Relaxed structures: AsSb

The crystal structure of AsSb was changed from C2/m to NiAs type, wurtzite, rocksalt or P21/m. The composition was held, and the atoms and the lattice relaxed within each structure's symmetry.

AsSb (C2/m), relaxed in r2SCAN+D3(BJ) (VASP):
{"group": "C2/m", "cell": {"a": 7.682, "b": 4.045, "c": 7.008, "beta": 107.39}, "sites": [["As", "4i", 0.0906, 0, 0.3759], ["Sb", "4i", 0.0981, 0.5, 0.851]]}

AsSb (C2/m), relaxed in rev-vdW-DF2 (VASP):
{"group": "C2/m", "cell": {"a": 7.644, "b": 4.09, "c": 7.098, "beta": 107.64}, "sites": [["As", "4i", 0.0957, 0, 0.3781], ["Sb", "4i", 0.0977, 0.5, 0.8497]]}

AsSb (C2/m), relaxed in r2SCAN+rVV10 (VASP):
{"group": "C2/m", "cell": {"a": 7.729, "b": 4.056, "c": 7.026, "beta": 107.31}, "sites": [["As", "4i", 0.0902, 0, 0.3758], ["Sb", "4i", 0.0976, 0.5, 0.8507]]}

AsSb (P63/mmc), unstable to distortion according to a learned potential, relaxed in r2SCAN+D3(BJ) (VASP):
{"group": "P6_3/mmc", "cell": {"a": 3.925, "c": 7.301}, "sites": [["As", "2c", "1/3", "2/3", 0.25], ["Sb", "2a", 0, 0, 0]]}

AsSb (P63/mmc), unstable to distortion according to a learned potential, relaxed in rev-vdW-DF2 (VASP):
{"group": "P6_3/mmc", "cell": {"a": 3.978, "c": 7.35}, "sites": [["As", "2c", "1/3", "2/3", 0.25], ["Sb", "2a", 0, 0, 0]]}

AsSb (P63/mmc), unstable to distortion according to a learned potential, relaxed in r2SCAN+rVV10 (VASP):
{"group": "P6_3/mmc", "cell": {"a": 3.941, "c": 7.32}, "sites": [["As", "2c", "1/3", "2/3", 0.25], ["Sb", "2a", 0, 0, 0]]}

AsSb (P63mc), unstable to distortion according to a learned potential, relaxed in r2SCAN+D3(BJ) (VASP):
{"group": "P6_3mc", "cell": {"a": 4.875, "c": 6.079}, "sites": [["As", "2b", "1/3", "2/3", 0.4068], ["Sb", "2b", "1/3", "2/3", 0.9692]]}

AsSb (P63mc), unstable to distortion according to a learned potential, relaxed in rev-vdW-DF2 (VASP):
{"group": "P6_3mc", "cell": {"a": 4.911, "c": 6.161}, "sites": [["As", "2b", "1/3", "2/3", 0.4072], ["Sb", "2b", "1/3", "2/3", 0.9688]]}

AsSb (P63mc), unstable to distortion according to a learned potential, relaxed in r2SCAN+rVV10 (VASP):
{"group": "P6_3mc", "cell": {"a": 4.885, "c": 6.104}, "sites": [["As", "2b", "1/3", "2/3", 0.4062], ["Sb", "2b", "1/3", "2/3", 0.9698]]}

AsSb (Fm-3m), unstable to distortion according to a learned potential, relaxed in r2SCAN+D3(BJ) (VASP):
{"group": "Fm-3m", "cell": {"a": 5.763}, "sites": [["As", "4b", 0, 0, 0.5], ["Sb", "4a", 0, 0, 0]]}

AsSb (Fm-3m), unstable to distortion according to a learned potential, relaxed in rev-vdW-DF2 (VASP):
{"group": "Fm-3m", "cell": {"a": 5.833}, "sites": [["As", "4b", 0, 0, 0.5], ["Sb", "4a", 0, 0, 0]]}

AsSb (Fm-3m), unstable to distortion according to a learned potential, relaxed in r2SCAN+rVV10 (VASP):
{"group": "Fm-3m", "cell": {"a": 5.784}, "sites": [["As", "4b", 0, 0, 0.5], ["Sb", "4a", 0, 0, 0]]}

AsSb (P21/m), relaxed in r2SCAN+D3(BJ) (VASP):
{"group": "P2_1/m", "cell": {"a": 4.599, "b": 3.845, "c": 6.672, "beta": 91.25}, "sites": [["As", "2e", 0.1451, 0.75, 0.0759], ["Sb", "2e", 0.1809, 0.25, 0.5972]]}

AsSb (P21/m), relaxed in rev-vdW-DF2 (VASP):
{"group": "P2_1/m", "cell": {"a": 4.434, "b": 3.881, "c": 6.728, "beta": 92.32}, "sites": [["As", "2e", 0.1549, 0.75, 0.0776], ["Sb", "2e", 0.1916, 0.25, 0.6003]]}

AsSb (P21/m), relaxed in r2SCAN+rVV10 (VASP):
{"group": "P2_1/m", "cell": {"a": 4.629, "b": 3.852, "c": 6.686, "beta": 91.17}, "sites": [["As", "2e", 0.1446, 0.75, 0.0757], ["Sb", "2e", 0.1799, 0.25, 0.5971]]}
